Pb3TiF10 (Pmmm)

The starting structure is that of BaYF5 (P4/mmm), with Ba replaced by Pb and Y replaced by equal parts of Pb and Ti in one ordered arrangement.

Structure relaxed by PBE in the program VASP. Also run on that structure: the hybrid PBEsol0 (VASP) and GLLB-SC (GPAW). Relaxed separately: the machine-learned potential PET-MAD-S 1.6.

Computing times, on virtual CPUs of a shared server
Method | k-points | One run
PBE (VASP) | 7×4×3 | not given
GLLB-SC (GPAW) | 7×4×3 | 3.3 min on 2 CPUs
PBEsol0 (VASP) | 4×2×2 | not given
PET-MAD-S 1.6 | n/a | under 1 s on 1 CPU
One run is the wall time to compute the 14-atom cell from scratch, at fixed geometry with those k-points, plus any analysis of its bands, orbitals and charges, which differs between methods.

A machine-learned potential finds that this structure, once disturbed, distorts and gains at least 132 meV per atom. Spin-orbit coupling is left out of the properties listed below, though the crystal holds Pb.

data_Pb3TiF10
_symmetry_space_group_name_H-M 'Pmmm'
_symmetry_Int_Tables_number 47
_cell_length_a 3.829
_cell_length_b 6.915
_cell_length_c 7.445
_cell_angle_alpha 90
_cell_angle_beta 90
_cell_angle_gamma 90
loop_
_atom_site_label
_atom_site_fract_x
_atom_site_fract_y
_atom_site_fract_z
F1 0 0.1772 0.2013
F2 0.5 0.1621 0
F3 0 0.5 0
F4 0.5 0.2313 0.5
F5 0 0.5 0.5
Ti1 0 0 0
Pb1 0.5 0.5 0.2522
Pb2 0 0 0.5

Ti has 8 F at 1.94 to 2.22 Å.

Band gap (eV): PBE gives 1.98, PBEsol0 gives 4.04, GLLB-SC gives 3.29
Formation energy (eV/atom): PBE gives −2.583, PET-MAD-S 1.6 gives −2.856
Volume per atom (Å³): PBE gives 14.08, PET-MAD-S 1.6 gives 13.48
Harmonic-mean hole mass (m_e): PBE gives 1.55, GLLB-SC gives 2.15

In PBE the gap is nearly direct; the valence edge is mainly F p and Pb s; the conduction edge is mainly Ti d.

At 0 K, PET-MAD-S 1.6 finds it unstable, with imaginary vibration at the zone centre (down to 277i cm⁻¹).